Orthorhombic ZrSnTe4 from first principles

The starting structure is that of SnS2 (Fd-3m), with half of the Sn replaced by Zr and S replaced by Te in one ordered arrangement.

The geometry is from r2SCAN (our DFT code, 500 eV cutoff) under symmetry constraints. Single-point runs followed with OFR2 (VASP). Values from PBEsol (our DFT code) and the machine-learned potential MACE-MPA-0 follow a separate relaxation.

Computing times, on virtual CPUs of a shared AMD EPYC server
Method | k-points | One run
r2SCAN (our DFT code) | 5×5×5 | 2 min on 1 CPU
r2SCAN (VASP) | 5×5×5 | not given
PBEsol (our DFT code) | 5×5×5 | 74 s on 1 CPU
OFR2 (VASP) | 5×5×5 | not given
r2SCAN+SOC (our DFT code) | 5×5×5 | 93 s on 6 CPUs
HSE06 (our DFT code) | 3×3×3 | 89 s on 2 CPUs
HSEsol (VASP) | 3×3×3 | not given
MACE-MPA-0 | n/a | under 1 s on 1 CPU
One run is the wall time to compute the 12-atom cell from scratch, at fixed geometry with those k-points, plus any analysis of its bands, orbitals and charges, which differs between methods.

OFR2 is an orbital-free form of r2SCAN, made for metals, which takes the density's Laplacian in place of the kinetic energy density. The density of states is a broadened average over interpolated bands, and can be 20% or more from the value at the Fermi level itself.

The crystal is orthorhombic (Imma). Its primitive cell in fractional coordinates:
a, b, c = 8.372, 8.372, 8.372 Å; α, β, γ = 123.1°, 120.48°, 86.95°
Zr 0.5 0.5 0
Zr 0.5 0 0.5
Sn 0 0 0.5
Sn 0.5 0 0
Te 0.7415 0.2569 0.5154
Te 0.7415 0.7261 0.9846
Te 0.2447 0.7486 0.9961
Te 0.7525 0.7486 0.5039
Te 0.2585 0.7431 0.4846
Te 0.2585 0.2739 0.0154
Te 0.7553 0.2514 0.0039
Te 0.2475 0.2514 0.4961

Property | r2SCAN | PBEsol | MACE-MPA-0 | OFR2
Formation energy (eV/atom) | −0.561 | −0.448 | −0.512 | n/a
Volume per atom (Å³) | 33.57 | 31.13 | 34.82 | n/a
Bulk modulus (GPa) | n/a | 28 | 16 | n/a
Density of states within 0.4 eV of E_F (states/eV per atom) | 0.45 | 0.52 | n/a | 0.51
Shear modulus (GPa) | n/a | 10 | 7 | n/a
Debye temperature from elasticity (K) | n/a | 132 | 110 | n/a
Highest phonon at Γ (cm⁻¹) | n/a | 198 | 157 | n/a

It has no band gap in r2SCAN, and the states at the Fermi level are mainly Te p.

At 0 K, PBEsol finds a vibration that is very soft or unstable.